Magnetic moments of Ir3NiO6 (Cmmm)

The starting structure is that of CoPt3O6 (Cmmm), with Co replaced by Ni, and Pt replaced by Ir.

Method
VASP relaxed the atoms and the lattice in PBE+U, with PBE PAW potentials (O, Ni_pv, Ir), a 520 eV cutoff, Gaussian smearing of 0.05 eV, U = 6.2 eV on Ni d and 4×4×7 k-points along the computed cell's own vectors. r2SCAN was run once at that geometry, with no U, from the same starting spins. The spins are collinear and spin–orbit coupling is left out, so no moment has an orbital part. An atom's moment is the part within a sphere round it, so the atoms' moments needn't add up to the cell's. In a test, such moments on V to Ni lay typically 0.2 to 0.4 μB from measured ordered moments. In a test, a search of spin orders like the one below ended with antiparallel spins for three in four known antiferromagnets, and with parallel ones for seven in eight ferromagnets.

Computing times, on virtual CPUs of a shared server
Method | k-points | Work | Runs | Total CPU time
PBE+U (VASP) | 4×4×7 | 1 cell of 10 atoms, relaxed | 19 | 11 h
r2SCAN (VASP) | 4×4×7 | 1 cell of 10 atoms, fixed geometry | 1 | 16 min
A total includes any relaxation, mostly from another method's geometry, and further runs for band edges, spin states, other properties or references, whose cells and meshes can differ.

A machine-learned potential finds that the relaxed structure, once disturbed, distorts and gains about 6 meV per atom or more. In a metal, r2SCAN tends to overstate moments. The PBE+U formation energy is against the pure elements, each relaxed by the same method but with no U on Ni. It includes the fitted corrections of Wang et al. (2021) that the Materials Project uses: −0.687 eV for each O and −2.541 eV for each Ni. In a test on known compounds, such values lay typically 0.05 eV per atom from measured enthalpies, and over 0.18 in one case of ten. It doesn't show whether the crystal is stable against other compounds.

Results
Property | Method and value
Net spin moment of the 10-atom cell | PBE+U gives 1.77 μB, r2SCAN gives 2.00 μB
Formation energy | PBE+U gives −1.045 eV/atom
Volume | PBE+U gives 11.51 Å³ per atom

In PBE+U the state given has parallel spins, and no gap or one of under 0.1 eV. Its spins started with sizes of 1 μB on Ni and 1 μB on Ir. The crystal was first relaxed from a start with parallel spins, and two other patterns of signs were then tried at that geometry. The first state is the one given. The nearest other had antiparallel spins that cancel, and lay 7 meV per atom of Ni above it. So small a difference leaves the true order open. The relaxation kept the symmetry of the atoms and their starting spins. Any distortions of under 0.02 Å were then averaged out.

Structure
The crystal is orthorhombic, Cmmm (No. 65), with a = 7.235 Å, b = 10.098 Å, c = 3.150 Å. These and the sites are of the conventional cell, and the computed one has 10 atoms.

Element | Site | Position | Spin moment in PBE+U (μB) | Spin moment in r2SCAN (μB)
O | 4i | 0, 0.3569, 0 | 0.04 | 0.07
O | 8q | 0.1866, 0.1369, 1/2 | 0.00 | 0.02
Ni | 2c | 0, 1/2, 1/2 | 1.78 | 1.64
Ir | 2d | 0, 0, 1/2 | 0.00 | −0.06
Ir | 4e | 1/4, 1/4, 0 | −0.06 | 0.05